Relaxed structures: Ta5NbN6

In Ta5NbN6, one N atom in 12 (site 3 of 4) was replaced by C or O. All runs used one cell of 24 atoms, in which the atoms and the lattice relaxed.

C substituting for N (site 3 of 4) in Ta5NbN6 (Pmm2), 1 in 12, relaxed in r2SCAN (VASP):
24
Lattice="2.9501 -0.0005 5.1121 -2.9501 -0.0005 5.1121 0 -8.6542 0.0008" pbc="T T T"
Ta 0 -5.769 0.001
Ta 0 -2.887 0.001
Ta 0 -0.001 0.004
N 0 -7.194 1.685
N 0 -4.336 1.696
N 0 -1.452 1.694
Ta -1.475 -5.773 2.556
Ta 1.475 -5.773 2.556
N -1.483 -7.201 4.276
N 1.483 -7.201 4.276
N -1.482 -4.337 4.264
N 1.482 -4.337 4.264
N -1.474 -1.446 4.269
N 1.474 -1.446 4.269
Ta 0 -5.77 5.113
Ta 0 -2.881 5.117
Ta 0 -0.007 5.121
N 0 -7.199 6.806
N 0 -4.337 6.817
C 0 -1.444 6.809
Ta -1.471 -2.877 7.666
Ta 1.471 -2.877 7.666
Nb -1.473 -0.005 7.663
Nb 1.473 -0.005 7.663

C substituting for N (site 3 of 4) in Ta5NbN6 (Pmm2), 1 in 12, relaxed in PBEsol (VASP):
24
Lattice="2.9344 -0.0005 5.0841 -2.9344 -0.0005 5.0841 0 -8.6037 0.0009" pbc="T T T"
Ta 0 -5.735 0
Ta 0 -2.869 0
Ta 0 -0.001 0.004
N 0 -7.155 1.678
N 0 -4.311 1.688
N 0 -1.441 1.686
Ta -1.467 -5.74 2.542
Ta 1.467 -5.74 2.542
N -1.474 -4.311 4.24
N 1.474 -4.311 4.24
N -1.467 -1.436 4.244
N 1.467 -1.436 4.244
N -1.475 -7.161 4.25
N 1.475 -7.161 4.25
Ta 0 -5.736 5.085
Ta 0 -2.865 5.087
Ta 0 -0.006 5.091
N 0 -7.16 6.771
N 0 -4.31 6.78
C 0 -1.434 6.774
Ta -1.464 -2.861 7.625
Ta 1.464 -2.861 7.625
Nb -1.466 -0.004 7.622
Nb 1.466 -0.004 7.622

O substituting for N (site 3 of 4) in Ta5NbN6 (Pmm2), 1 in 12, relaxed in r2SCAN (VASP):
24
Lattice="2.9414 -0.0005 5.0955 -2.9414 -0.0005 5.0955 0 -8.681 0.0009" pbc="T T T"
Ta 0 -5.786 0.001
Ta 0 -2.893 0.001
Ta 0 0 0.006
N 0 -7.226 1.693
N 0 -4.339 1.704
N 0 -1.458 1.693
Nb -1.459 -8.666 2.551
Nb 1.459 -8.666 2.551
Ta -1.456 -2.909 2.557
Ta 1.456 -2.909 2.557
N -1.466 -4.338 4.243
N 1.466 -4.338 4.243
N -1.467 -7.233 4.255
N 1.467 -7.233 4.255
N -1.466 -1.45 4.257
N 1.466 -1.45 4.257
Ta 0 -8.661 5.083
Ta 0 -5.786 5.098
Ta 0 -2.913 5.08
N 0 -7.228 6.784
N 0 -4.335 6.795
O 0 -1.462 6.783
Ta -1.469 -5.792 7.642
Ta 1.469 -5.792 7.642

O substituting for N (site 3 of 4) in Ta5NbN6 (Pmm2), 1 in 12, relaxed in PBEsol (VASP):
24
Lattice="2.927 -0.0003 5.0702 -2.927 -0.0003 5.0702 0 -8.6264 0.0004" pbc="T T T"
Ta 0 -5.75 0
Ta 0 -2.875 0
Ta 0 0.001 0.005
N 0 -7.183 1.686
N 0 -4.312 1.696
N 0 -1.446 1.686
Nb -1.452 -8.613 2.538
Nb 1.452 -8.613 2.538
Ta -1.45 -2.888 2.543
Ta 1.45 -2.888 2.543
N -1.46 -7.188 4.231
N 1.46 -7.188 4.231
N -1.459 -4.312 4.222
N 1.459 -4.312 4.222
N -1.459 -1.439 4.233
N 1.459 -1.439 4.233
Ta 0 -8.608 5.058
Ta 0 -5.75 5.072
Ta 0 -2.892 5.055
N 0 -7.185 6.752
N 0 -4.309 6.761
O 0 -1.45 6.751
Ta -1.462 -5.755 7.604
Ta 1.462 -5.755 7.604
